Relaxed structures: Co5Pd3Pb2Ge2

In Co5Pd3Pb2Ge2 at 4.5 GPa, every Co atom was replaced by Ir or Pt. Each began in the structure of Co5Pd3Pb2Ge2, and the atoms and the lattice relaxed at 4.5 GPa within its symmetry.

Ir5Pd3Pb2Ge2 (Pmm2), at 4.5 GPa, relaxed in PBE:
{"group": "Pmm2", "cell": {"a": 4.438, "b": 5.601, "c": 7.817}, "sites": [["Ge", "1b", 0, 0.5, 0.3026], ["Ge", "1c", 0.5, 0, 0.1921], ["Ir", "1b", 0, 0.5, 0.6116], ["Ir", "1c", 0.5, 0, 0.8893], ["Ir", "1d", 0.5, 0.5, 0.168], ["Ir", "2g", 0, 0.2485, 0.0188], ["Pb", "1a", 0, 0, 0.6787], ["Pb", "1d", 0.5, 0.5, 0.8214], ["Pd", "1a", 0, 0, 0.3308], ["Pd", "2h", 0.5, 0.2479, 0.484]]}

Pt5Pd3Pb2Ge2 (Pmm2), at 4.5 GPa, relaxed in PBE:
{"group": "Pmm2", "cell": {"a": 3.808, "b": 5.57, "c": 9.782}, "sites": [["Ge", "1b", 0, 0.5, 0.3592], ["Ge", "1c", 0.5, 0, 0.143], ["Pb", "1a", 0, 0, 0.6663], ["Pb", "1d", 0.5, 0.5, 0.8278], ["Pd", "1a", 0, 0, 0.3063], ["Pd", "2h", 0.5, 0.2436, 0.4623], ["Pt", "1b", 0, 0.5, 0.6176], ["Pt", "1c", 0.5, 0, 0.8801], ["Pt", "1d", 0.5, 0.5, 0.198], ["Pt", "2g", 0, 0.2578, 0.0385]]}
